Relaxed structures: In4GaAs5

In In4GaAs5, a fraction x of the As atoms was replaced by Sb. Every composition used one cell of 10 atoms with 5 of these sites, and the atoms and the lattice relaxed.

In4GaSb2As3 (Cm), relaxed in r2SCAN (VASP):
{"group": "Cm", "cell": {"a": 22.814, "b": 4.382, "c": 6.192, "beta": 105.54}, "sites": [["As", "2a", 0.0009, 0.5, 0.2244], ["As", "2a", 0.0942, 0, 0.854], ["As", "2a", 0.3002, 0, 0.0544], ["Ga", "2a", 0.0063, 0, 0.0153], ["In", "2a", 0.0899, 0.5, 0.6032], ["In", "2a", 0.1979, 0, 0.1803], ["In", "2a", 0.3025, 0.5, 0.8152], ["In", "2a", 0.4029, 0, 0.3805], ["Sb", "2a", 0.1969, 0.5, 0.4568], ["Sb", "2a", 0.4085, 0.5, 0.666]]}

In4GaSb2As3 (Cm), relaxed in PBEsol (VASP):
{"group": "Cm", "cell": {"a": 22.72, "b": 4.368, "c": 6.164, "beta": 105.55}, "sites": [["As", "2a", 0.1998, 0.5, 0.9461], ["As", "2a", 0.4056, 0.5, 0.1463], ["As", "2a", 0.4993, 0, 0.7761], ["Ga", "2a", 0.4935, 0.5, 0.9836], ["In", "2a", 0.0973, 0.5, 0.619], ["In", "2a", 0.1975, 0, 0.1853], ["In", "2a", 0.3021, 0.5, 0.8195], ["In", "2a", 0.4104, 0, 0.397], ["Sb", "2a", 0.0913, 0, 0.3338], ["Sb", "2a", 0.3033, 0, 0.5433]]}

In4GaSb2As3 (Cm), relaxed in LDA (CP2K):
{"group": "Cm", "cell": {"a": 22.541, "b": 4.335, "c": 6.114, "beta": 105.57}, "sites": [["As", "2a", 0.0007, 0.5, 0.2239], ["As", "2a", 0.0944, 0, 0.8536], ["As", "2a", 0.3002, 0, 0.0542], ["Ga", "2a", 0.0063, 0, 0.0157], ["In", "2a", 0.0899, 0.5, 0.6028], ["In", "2a", 0.1979, 0, 0.1809], ["In", "2a", 0.3025, 0.5, 0.8145], ["In", "2a", 0.4028, 0, 0.3818], ["Sb", "2a", 0.1968, 0.5, 0.4566], ["Sb", "2a", 0.4086, 0.5, 0.666]]}

In4GaSb3As2 (Cm), relaxed in r2SCAN (VASP):
{"group": "Cm", "cell": {"a": 23.163, "b": 4.446, "c": 6.286, "beta": 105.67}, "sites": [["As", "2a", 0.0028, 0.5, 0.7808], ["As", "2a", 0.1968, 0.5, 0.9413], ["Ga", "2a", 0.4998, 0.5, 0.9863], ["In", "2a", 0.0967, 0.5, 0.6115], ["In", "2a", 0.1981, 0, 0.1779], ["In", "2a", 0.2953, 0.5, 0.8054], ["In", "2a", 0.4104, 0, 0.4238], ["Sb", "2a", 0.0948, 0, 0.3359], ["Sb", "2a", 0.3006, 0, 0.5414], ["Sb", "2a", 0.4048, 0.5, 0.1457]]}

In4GaSb3As2 (Cm), relaxed in PBEsol (VASP):
{"group": "Cm", "cell": {"a": 23.056, "b": 4.43, "c": 6.252, "beta": 105.65}, "sites": [["As", "2a", 0.0029, 0.5, 0.7813], ["As", "2a", 0.1967, 0.5, 0.9418], ["Ga", "2a", 0.4997, 0.5, 0.9852], ["In", "2a", 0.0967, 0.5, 0.6111], ["In", "2a", 0.1982, 0, 0.1787], ["In", "2a", 0.2952, 0.5, 0.8055], ["In", "2a", 0.4105, 0, 0.4235], ["Sb", "2a", 0.0947, 0, 0.3358], ["Sb", "2a", 0.3008, 0, 0.5416], ["Sb", "2a", 0.4046, 0.5, 0.1455]]}

In4GaSb3As2 (Cm), relaxed in LDA (CP2K):
{"group": "Cm", "cell": {"a": 22.865, "b": 4.395, "c": 6.2, "beta": 105.66}, "sites": [["As", "2a", 0.0028, 0.5, 0.7811], ["As", "2a", 0.1968, 0.5, 0.9418], ["Ga", "2a", 0.4997, 0.5, 0.9856], ["In", "2a", 0.0967, 0.5, 0.6105], ["In", "2a", 0.1981, 0, 0.1791], ["In", "2a", 0.2955, 0.5, 0.8055], ["In", "2a", 0.4103, 0, 0.423], ["Sb", "2a", 0.0947, 0, 0.3359], ["Sb", "2a", 0.3008, 0, 0.5418], ["Sb", "2a", 0.4047, 0.5, 0.1458]]}

In4GaSb4As (Imm2), relaxed in PBEsol (VASP):
{"group": "Imm2", "cell": {"a": 4.495, "b": 22.549, "c": 6.32}, "sites": [["As", "2b", 0, 0.5, 0.723], ["Ga", "2a", 0, 0, 0.0198], ["In", "4d", 0, 0.1982, 0.995], ["In", "4d", 0, 0.4099, 0.9923], ["Sb", "4d", 0, 0.0922, 0.7587], ["Sb", "4d", 0, 0.3033, 0.7575]]}

In4GaSb4As (Imm2), relaxed in LDA (CP2K):
{"group": "Imm2", "cell": {"a": 4.458, "b": 22.353, "c": 6.267}, "sites": [["As", "2b", 0, 0.5, 0.723], ["Ga", "2a", 0, 0, 0.0191], ["In", "4d", 0, 0.1981, 0.9953], ["In", "4d", 0, 0.4097, 0.9926], ["Sb", "4d", 0, 0.0923, 0.7586], ["Sb", "4d", 0, 0.3032, 0.7574]]}
